Relaxed structures: In3GaSe4

One point defect at a time was put into In3GaSe4: Ga vacancy; In vacancy (site 1 of 3). The perfect cell has 32 atoms. Its lattice was held, and the atoms relaxed.

In3GaSe4 (P3m1), relaxed in PBE+D3(BJ) (VASP):
{"group": "P3m1", "cell": {"a": 3.962, "c": 16.597}, "sites": [["Ga", "1a", 0, 0, 0.6664], ["In", "1a", 0, 0, 0.8246], ["In", "1b", "1/3", "2/3", 0.1671], ["In", "1b", "1/3", "2/3", 0.3351], ["Se", "1a", 0, 0, 0.0871], ["Se", "1a", 0, 0, 0.4152], ["Se", "1b", "1/3", "2/3", 0.6001], ["Se", "1b", "1/3", "2/3", 0.9045]]}

A neutral Ga vacancy in In3GaSe4 (P3m1), 32-atom cell, relaxed in PBE+D3(BJ) (VASP):
{"group": "P3m1", "cell": {"a": 7.924, "c": 16.597}, "sites": [["Ga", "3d", 0.0017, 0.5008, 0.6682], ["In", "1a", 0, 0, 0.754], ["In", "1c", "2/3", "1/3", 0.1691], ["In", "1c", "2/3", "1/3", 0.3384], ["In", "3d", 0.1662, 0.3325, 0.3388], ["In", "3d", 0.1663, 0.3325, 0.1698], ["In", "3d", 0.5027, 0.0054, 0.8276], ["Se", "1a", 0, 0, 0.0886], ["Se", "1a", 0, 0, 0.42], ["Se", "1c", "2/3", "1/3", 0.6028], ["Se", "1c", "2/3", "1/3", 0.9111], ["Se", "3d", 0.0002, 0.5001, 0.4191], ["Se", "3d", 0.001, 0.5005, 0.0892], ["Se", "3d", 0.1453, 0.2907, 0.8797], ["Se", "3d", 0.1551, 0.3102, 0.624]]}

A neutral In vacancy (site 1 of 3) in In3GaSe4 (P3m1), 32-atom cell, relaxed in PBE+D3(BJ) (VASP):
{"group": "P3m1", "cell": {"a": 7.924, "c": 16.597}, "sites": [["Ga", "1b", "1/3", "2/3", 0.669], ["Ga", "3d", 0.332, 0.166, 0.669], ["In", "1a", 0, 0, 0.2532], ["In", "1b", "1/3", "2/3", 0.8284], ["In", "3d", 0.0108, 0.5054, 0.3377], ["In", "3d", 0.0109, 0.5054, 0.169], ["In", "3d", 0.3317, 0.1659, 0.8282], ["Se", "1a", 0, 0, 0.6011], ["Se", "1a", 0, 0, 0.9097], ["Se", "1b", "1/3", "2/3", 0.0817], ["Se", "1b", "1/3", "2/3", 0.4252], ["Se", "3d", 0.2869, 0.1435, 0.384], ["Se", "3d", 0.2869, 0.1435, 0.1229], ["Se", "3d", 0.5004, 0.0008, 0.6025], ["Se", "3d", 0.5005, 0.001, 0.9081]]}
